Relaxed structures: PtTeCl2

In PtTeCl2, a fraction x of the Te atoms was replaced by S. Every composition used one cell of 8 atoms with 2 of these sites, and the atoms and the lattice relaxed.

PtTeCl2 (P-1), relaxed in rev-vdW-DF2 (VASP):
{"group": "P-1", "cell": {"a": 3.921, "b": 6.769, "c": 7.627, "alpha": 72.46, "beta": 86.01, "gamma": 85.38}, "sites": [["Cl", "2i", 0.1901, 0.4863, 0.1876], ["Cl", "2i", 0.304, 0.7813, 0.4447], ["Pt", "2i", 0.2271, 0.2509, 0.9963], ["Te", "2i", 0.2981, 0.9906, 0.8066]]}

PtTeCl2 (P-1), relaxed in SCAN+rVV10 (VASP):
{"group": "P-1", "cell": {"a": 3.896, "b": 6.753, "c": 7.661, "alpha": 73.05, "beta": 85.4, "gamma": 84.18}, "sites": [["Cl", "2i", 0.1768, 0.4828, 0.1876], ["Cl", "2i", 0.3118, 0.7842, 0.4379], ["Pt", "2i", 0.2211, 0.2475, 0.9984], ["Te", "2i", 0.3043, 0.9902, 0.8104]]}

PtTeCl2 (P-1), relaxed in vdW-DF2 (SIESTA):
{"group": "P-1", "cell": {"a": 4.221, "b": 6.974, "c": 7.965, "alpha": 71.66, "beta": 84.62, "gamma": 83.45}, "sites": [["Cl", "2i", 0.1639, 0.4831, 0.1922], ["Cl", "2i", 0.313, 0.7727, 0.4513], ["Pt", "2i", 0.2264, 0.2499, 0.0004], ["Te", "2i", 0.3155, 0.999, 0.8]]}

Pt2TeSCl4 (P1), relaxed in rev-vdW-DF2 (VASP) (doubtful: two programs disagree under rev-vdW-DF2):
8
Lattice="3.9339 0.035 0.0317 1.0451 6.6 0.0455 0.9023 2.1909 7.2666" pbc="T T T"
Te 2.978 0.487 1.426
Cl 1.051 3.524 1.414
Cl 2.454 6.103 3.227
Cl 3.353 2.583 4.245
Cl 4.438 5.238 5.868
S 2.285 1.911 5.965
Pt 2.087 3.824 7.211
Pt 4.736 7.225 7.24

Pt2TeSCl4 (P1), relaxed in SCAN+rVV10 (VASP):
8
Lattice="3.9371 0.0825 0.0357 1.1249 6.5732 0.0408 0.9358 2.1826 7.3023" pbc="T T T"
Te 2.965 0.501 1.402
Cl 1.044 3.493 1.413
Cl 2.575 6.095 3.204
Cl 3.375 2.609 4.319
Cl 4.539 5.275 5.903
S 2.35 1.944 6.011
Pt 2.126 3.807 7.255
Pt 4.828 7.239 7.27

Pt2TeSCl4 (P1), relaxed in vdW-DF2 (SIESTA):
8
Lattice="4.2767 0.0886 0.0485 1.2263 6.8048 0.0892 1.0409 2.3089 7.4127" pbc="T T T"
Cl 1.176 3.65 1.482
Te 4.384 7.317 1.615
Cl 2.801 6.356 3.436
Cl 3.692 2.775 4.282
Cl 5.031 5.455 5.956
S 2.547 2.044 6.064
Pt 2.359 3.996 7.371
Pt 5.227 7.525 7.408
